FeTaS4 (P-6m2)

The starting structure is that of MoS2 (P6_3/mmc), with Mo replaced by equal parts of Fe and Ta in one ordered arrangement.

VASP relaxed the cell in rev-vdW-DF2, with PBE PAW potentials (S, Fe, Ta_pv), a 450 eV cutoff, Gaussian smearing of 0.1 eV. That geometry also served for SCAN (GPAW).

Computing times, on virtual CPUs of a shared server
Method | k-points | One run
rev-vdW-DF2 (VASP) | 14×14×3 | not given
SCAN (GPAW) | 14×14×3 | 15 min on 2 CPUs
One run is the wall time to compute the 6-atom cell from scratch, at fixed geometry with those k-points, plus any analysis of its bands, orbitals and charges, which differs between methods.

The density of states is a broadened average over interpolated bands, and can be 20% or more from the value at the Fermi level itself. The formation energy's elemental references include the S8 molecule. Bulk FeTaS4 was computed with parallel spins. At its relaxed geometry under PBE+D3(BJ), the lower of two antiparallel starts ends within 15 meV per magnetic atom, so the true order is left open.

The crystal is hexagonal (P-6m2). Its primitive cell in extended XYZ format, in Å:
6
Lattice="-1.6233 -2.8116 0 3.2465 0 0 0 0 11.6424" pbc="T T T"
S 0 -1.874 4.502
S 1.623 -0.937 1.593
S 0 -1.874 7.14
S 1.623 -0.937 10.049
Fe 1.623 -0.937 5.821
Ta 0 -1.874 0

Property | rev-vdW-DF2 | SCAN
Formation energy (eV/atom) | −0.796 | n/a
Spin moment per atom (μB) | 0.23 | 0.40
Volume per atom (Å³) | 17.71 | n/a
Density of states at E_F (states/eV per atom) | 0.65 | 0.44

It has no band gap in rev-vdW-DF2, and the states at the Fermi level are mainly Fe d, Ta d and S p.